In4As2PSb (I-4)

In4As2PSb was modelled from In4P3Sb (I-42m; itself made from InP by substitution) by replacing 66.7% of the P by As in an ordered pattern.

Method
VASP relaxed the cell in PBEsol, with PBE PAW potentials (P, As, In_d, Sb), a 450 eV cutoff, Gaussian smearing of 0.02 eV. That geometry also served for r2SCAN (GPAW). A copy was also relaxed with the machine-learned potential MACE-MPA-0.

Computing times, on virtual CPUs of a shared server
Method | k-points | One run
PBEsol (VASP) | 6×6×6 | not given
r2SCAN (GPAW) | 6×6×6 | 12 min on 2 CPUs
MACE-MPA-0 | n/a | under 1 s on 1 CPU
One run is the wall time to compute the 8-atom cell from scratch, at fixed geometry with those k-points, plus any analysis of its bands, orbitals and charges, which differs between methods.

The formation energy's elemental references include orthorhombic P.

Properties
Property | Method and value
Band gap (eV) | PBEsol gives 0.00, r2SCAN gives 0.22
Formation energy (eV/atom) | PBEsol gives −0.149, MACE-MPA-0 gives −0.197
Volume per atom (Å³) | PBEsol gives 28.99, MACE-MPA-0 gives 30.30
Bulk modulus (GPa) | PBEsol gives 54, MACE-MPA-0 gives 51

It has no band gap in PBEsol.

Stability
At 0 K, PBEsol finds no imaginary vibration at the zone centre. Its PBEsol energy of mixing from In4P3Sb and In4As3Sb in the I-42m structure is +3 meV/atom.

Structure
The crystal is tetragonal (I-4). Its primitive cell in fractional coordinates:
a, b, c = 7.523, 7.523, 7.523 Å; α, β, γ = 131.78°, 131.78°, 70.58°
As 0.5 0.5 0
As 0.25 0.75 0.5
P 0.75 0.25 0.5
In 0.8645 0.3862 0.9882
In 0.398 0.8763 0.0118
In 0.6138 0.602 0.4783
In 0.1237 0.1355 0.5217
Sb 0 0 0

In has 2 As at 2.63 to 2.66, 1 P at 2.58 and 1 Sb at 2.78 Å.